Relaxed structures: ZnBr2

In ZnBr2, every Zn atom was replaced by Mg, Cu or Cd. Each began in the structure of ZnBr2, and the atoms and the lattice relaxed within its symmetry.

ZnBr2 (I-42d), relaxed in r2SCAN (VASP):
{"group": "I-42d", "cell": {"a": 5.828, "c": 10.681}, "sites": [["Br", "8d", 0.2405, 0.75, 0.125], ["Zn", "4a", 0, 0, 0]]}

ZnBr2 (I-42d), relaxed in PBEsol (VASP):
{"group": "I-42d", "cell": {"a": 5.815, "c": 10.509}, "sites": [["Br", "8d", 0.242, 0.75, 0.125], ["Zn", "4a", 0, 0, 0]]}

ZnBr2 (I-42d), relaxed in GAM (VASP):
{"group": "I-42d", "cell": {"a": 6.019, "c": 10.96}, "sites": [["Br", "8d", 0.2363, 0.75, 0.125], ["Zn", "4a", 0, 0, 0]]}

MgBr2 (I-42d), relaxed in r2SCAN (VASP):
{"group": "I-42d", "cell": {"a": 5.975, "c": 11.258}, "sites": [["Br", "8d", 0.2404, 0.75, 0.125], ["Mg", "4a", 0, 0, 0]]}

MgBr2 (I-42d), relaxed in GAM (VASP):
{"group": "I-42d", "cell": {"a": 6.118, "c": 11.392}, "sites": [["Br", "8d", 0.2353, 0.75, 0.125], ["Mg", "4a", 0, 0, 0]]}

CuBr2 (I-42d), relaxed in r2SCAN (VASP):
{"group": "I-42d", "cell": {"a": 5.542, "c": 10.533}, "sites": [["Br", "8d", 0.2479, 0.75, 0.625], ["Cu", "4a", 0, 0, 0]]}

CuBr2 (I-42d), relaxed in PBEsol (VASP):
{"group": "I-42d", "cell": {"a": 5.381, "c": 10.457}, "sites": [["Br", "8d", 0.2366, 0.75, 0.625], ["Cu", "4a", 0, 0, 0]]}

CuBr2 (I-42d), relaxed in GAM (VASP):
{"group": "I-42d", "cell": {"a": 5.726, "c": 11.003}, "sites": [["Br", "8d", 0.2486, 0.75, 0.125], ["Cu", "4a", 0, 0, 0]]}

CdBr2 (I-42d), relaxed in r2SCAN (VASP):
{"group": "I-42d", "cell": {"a": 5.958, "c": 11.833}, "sites": [["Br", "8d", 0.2348, 0.75, 0.625], ["Cd", "4a", 0, 0, 0]]}

CdBr2 (I-42d), relaxed in PBEsol (VASP):
{"group": "I-42d", "cell": {"a": 5.942, "c": 11.586}, "sites": [["Br", "8d", 0.2338, 0.75, 0.625], ["Cd", "4a", 0, 0, 0]]}

CdBr2 (I-42d), relaxed in GAM (VASP):
{"group": "I-42d", "cell": {"a": 6.09, "c": 12.215}, "sites": [["Br", "8d", 0.2363, 0.75, 0.625], ["Cd", "4a", 0, 0, 0]]}
